Crystal record: Al6N2P3As (P3m1)

This crystal was built from Ga6N2P3As (P3m1; itself made from GaP by substitution) by replacing Ga by Al.

Our DFT code relaxed the cell in r2SCAN, with our DFT code's soft PAW datasets, plane waves to 500 eV, Gaussian smearing of 0.02 eV. That geometry also served for the hybrid HSE06 (our DFT code). A copy was also relaxed with PBEsol (our DFT code).

Computing times, on virtual CPUs of a shared AMD EPYC server
Method | k-points | One run
r2SCAN (our DFT code) | 7×7×1 | 26 s on 1 CPU
r2SCAN (VASP) | 7×7×1 | not given
PBEsol (our DFT code) | 7×7×1 | 12 s on 1 CPU
r2SCAN+rVV10 (VASP) | 7×7×1 | not given
HSE06 (our DFT code) | 4×4×1 | 38 s on 1 CPU
HSE06 (VASP) | 4×4×1 | not given
One run is the wall time to compute the 12-atom cell from scratch, at fixed geometry with those k-points, plus any analysis of its bands, orbitals and charges, which differs between methods.

The formation energy's elemental references include orthorhombic P.

The crystal is trigonal (P3m1). Its primitive cell in POSCAR format:
Al6N2P3As
1.0
3.6414 0 0
-1.8207 3.1535 0
0 0 18.0451
N P Al As
2 3 6 1
Direct
0.6667 0.3333 0.4729
0 0 0.6051
0 0 0.1354
0.3333 0.6667 0.3164
0.3333 0.6667 0.7634
0 0 0.0053
0.3333 0.6667 0.1862
0.6667 0.3333 0.3683
0 0 0.5015
0.3333 0.6667 0.6334
0.6667 0.3333 0.8137
0.6667 0.3333 0.9482

Property | Method and value
Band gap (eV) | r2SCAN gives 0.00, HSE06 gives 0.20, PBEsol gives 0.00
Formation energy (eV/atom) | r2SCAN gives −0.675, PBEsol gives −0.537
Volume per atom (Å³) | r2SCAN gives 17.27, PBEsol gives 17.20
Bulk modulus (GPa) | PBEsol gives 98

It has no band gap in r2SCAN.

At 0 K, r2SCAN finds no imaginary vibration at the zone centre.